Relaxed structures: Ba2SrTi3O9

In Ba2SrTi3O9, a fraction x of the Ti atoms was replaced by Hf. Every composition used one cell of 15 atoms with 3 of these sites, and the atoms and the lattice relaxed.

Ba2SrTi3O9 (Cmmm), unstable to distortion according to a learned potential, relaxed in PBE (GPAW):
{"group": "Cmmm", "cell": {"a": 5.662, "b": 16.965, "c": 4.0}, "sites": [["Ba", "4j", 0, 0.1669, 0.5], ["O", "2d", 0, 0, 0.5], ["O", "4e", 0.25, 0.25, 0], ["O", "4j", 0, 0.3366, 0.5], ["O", "8p", 0.2465, 0.4184, 0], ["Sr", "2c", 0, 0.5, 0.5], ["Ti", "2a", 0, 0, 0], ["Ti", "4i", 0, 0.3352, 0]]}

Ba2SrTi3O9 (Cmmm), unstable to distortion according to a learned potential, relaxed in PBEsol+U (SIESTA):
{"group": "Cmmm", "cell": {"a": 5.622, "b": 16.85, "c": 3.972}, "sites": [["Ba", "4j", 0, 0.1666, 0.5], ["O", "2d", 0, 0, 0.5], ["O", "4e", 0.25, 0.25, 0], ["O", "4j", 0, 0.3363, 0.5], ["O", "8p", 0.2465, 0.4184, 0], ["Sr", "2c", 0, 0.5, 0.5], ["Ti", "2a", 0, 0, 0], ["Ti", "4i", 0, 0.3349, 0]]}

Ba2SrHfTi2O9 (Cmmm), unstable to distortion according to a learned potential, relaxed in PBEsol+U (SIESTA):
{"group": "Cmmm", "cell": {"a": 5.693, "b": 17.056, "c": 4.043}, "sites": [["Ba", "4j", 0, 0.1695, 0.5], ["Hf", "2a", 0, 0, 0], ["O", "2d", 0, 0, 0.5], ["O", "4e", 0.25, 0.25, 0], ["O", "4j", 0, 0.3341, 0.5], ["O", "8p", 0.2396, 0.4157, 0], ["Sr", "2c", 0, 0.5, 0.5], ["Ti", "4i", 0, 0.3335, 0]]}

Ba2SrHf2TiO9 (Cmmm), unstable to distortion according to a learned potential, relaxed in PBEsol+U (SIESTA):
{"group": "Cmmm", "cell": {"a": 5.767, "b": 17.282, "c": 4.096}, "sites": [["Ba", "4j", 0, 0.1622, 0.5], ["Hf", "4i", 0, 0.3357, 0], ["O", "2d", 0, 0, 0.5], ["O", "4e", 0.25, 0.25, 0], ["O", "4j", 0, 0.3405, 0.5], ["O", "8p", 0.245, 0.0795, 0], ["Sr", "2c", 0, 0.5, 0.5], ["Ti", "2a", 0, 0, 0]]}

Ba2SrHf3O9 (Cmmm), relaxed in PBE (GPAW):
{"group": "Cmmm", "cell": {"a": 5.935, "b": 17.787, "c": 4.194}, "sites": [["Ba", "4j", 0, 0.1662, 0.5], ["Hf", "2a", 0, 0, 0], ["Hf", "4i", 0, 0.3344, 0], ["O", "2d", 0, 0, 0.5], ["O", "4e", 0.25, 0.25, 0], ["O", "4j", 0, 0.3363, 0.5], ["O", "8p", 0.2475, 0.4179, 0], ["Sr", "2c", 0, 0.5, 0.5]]}

Ba2SrHf3O9 (Cmmm), relaxed in PBEsol+U (SIESTA):
{"group": "Cmmm", "cell": {"a": 5.852, "b": 17.54, "c": 4.136}, "sites": [["Ba", "4j", 0, 0.1663, 0.5], ["Hf", "2a", 0, 0, 0], ["Hf", "4i", 0, 0.3344, 0], ["O", "2d", 0, 0, 0.5], ["O", "4e", 0.25, 0.25, 0], ["O", "4j", 0, 0.3363, 0.5], ["O", "8p", 0.2473, 0.4179, 0], ["Sr", "2c", 0, 0.5, 0.5]]}
